TaMoIr2 (P4/mmm)

TaMoIr2 was modelled from TaNbRu2 (P4/mmm; itself made from TaRu by substitution) by replacing Ru by Ir, then replacing Nb by Mo.

We optimised the atoms and lattice with plane-wave PBEsol in VASP, keeping the symmetry. For comparison we relaxed it with the machine-learned potential MACE-MPA-0.

Computing times, on virtual CPUs of a shared server
Method | k-points | One run
PBEsol (VASP) | 12×12×5 | 49 s on 1 CPU
r2SCAN (VASP) | 12×12×5 | 2.5 min on 1 CPU
MACE-MPA-0 | n/a | under 1 s on 1 CPU
One run is the wall time to compute the 4-atom cell from scratch, at fixed geometry with those k-points, plus any analysis of its bands, orbitals and charges, which differs between methods.

The density of states is a broadened average over interpolated bands, and can be 20% or more from the value at the Fermi level itself. The Fermi velocity is from interpolated bands, which at times puts it 10 to 20% too low.

Property | Method and value
Formation energy (eV/atom) | PBEsol gives −0.451, MACE-MPA-0 gives −0.422
Volume per atom (Å³) | PBEsol gives 15.07, MACE-MPA-0 gives 15.49
Bulk modulus (GPa) | MACE-MPA-0 gives 307
Density of states at E_F (states/eV per atom) | PBEsol gives 0.69
Highest phonon at Γ (cm⁻¹) | PBEsol gives 233, MACE-MPA-0 gives 197
Mean Fermi velocity (10⁵ m/s) | PBEsol gives 5.8

It has no band gap in PBEsol, and the states at the Fermi level are mainly Ir d, Mo d and Ta d.

At 0 K, PBEsol finds no imaginary vibration at the zone centre.

data_TaMoIr2
_symmetry_space_group_name_H-M 'P4/mmm'
_symmetry_Int_Tables_number 123
_cell_length_a 2.788
_cell_length_b 2.788
_cell_length_c 7.76
_cell_angle_alpha 90
_cell_angle_beta 90
_cell_angle_gamma 90
loop_
_atom_site_label
_atom_site_fract_x
_atom_site_fract_y
_atom_site_fract_z
Mo1 0.5 0.5 0.5
Ir1 0 0 0.2569
Ta1 0.5 0.5 0